Orthorhombic TaCr2Co5 from first principles

TaCr2Co5 was derived from Cr3Co5 (Cmmm) by replacing 33.3% of the Cr by Mo in an ordered pattern, then replacing Mo by Ta.

Method
r2SCAN: meta-GGA DFT (our DFT code), gave the structure
PBEsol: plane-wave DFT (our DFT code), relaxed for itself
PBEsol+SOC: plane-wave DFT (VASP), at the r2SCAN geometry
SevenNet-0: machine-learned potential, relaxed for itself

Computing times, on virtual CPUs of a shared AMD EPYC server
Method | k-points | One run
r2SCAN (our DFT code) | 7×7×10 | 52 s on 1 CPU
PBEsol (our DFT code) | 7×7×10 | 36 s on 1 CPU
PBEsol+SOC (VASP) | 7×7×10 | not given
r2SCAN+rVV10 (our DFT code) | 7×7×10 | 40 s on 1 CPU
SevenNet-0 | n/a | under 1 s on 1 CPU
One run is the wall time to compute the 8-atom cell from scratch, at fixed geometry with those k-points, plus any analysis of its bands, orbitals and charges, which differs between methods.

The properties listed below are for a state with no moment on Co or Cr. The density of states is a broadened average over interpolated bands, and can be 20% or more from the value at the Fermi level itself.

Properties
Formation energy (eV/atom): r2SCAN gives 0.289, PBEsol gives 0.020, SevenNet-0 gives −0.025
Volume per atom (Å³): r2SCAN gives 11.27, PBEsol gives 11.17, SevenNet-0 gives 11.69
Bulk modulus (GPa): r2SCAN gives 267, PBEsol gives 269, SevenNet-0 gives 195
Density of states at E_F (states/eV per atom): r2SCAN gives 1.08, PBEsol gives 1.14, PBEsol+SOC gives 1.20
Shear modulus (GPa): r2SCAN gives 125, PBEsol gives 127, SevenNet-0 gives 56
Debye temperature from elasticity (K): r2SCAN gives 508, PBEsol gives 510, SevenNet-0 gives 343

It has no band gap in r2SCAN, and the states at the Fermi level are mainly Co d and Cr d.

Stability
At 0 K, PBEsol finds no imaginary vibration at the zone centre, though SevenNet-0 finds a vibration that is very soft or unstable. In r2SCAN it is unstable against its elements.

Structure
The crystal is orthorhombic, Cmmm (No. 65), with a = 7.128 Å, b = 7.235 Å, c = 3.497 Å. Its sites are Ta 2a (0, 0, 0); Cr 4j (0, 0.276, 1/2); Co 2b (0, 1/2, 0), 4e (1/4, 1/4, 0), 4h (0.262, 0, 1/2).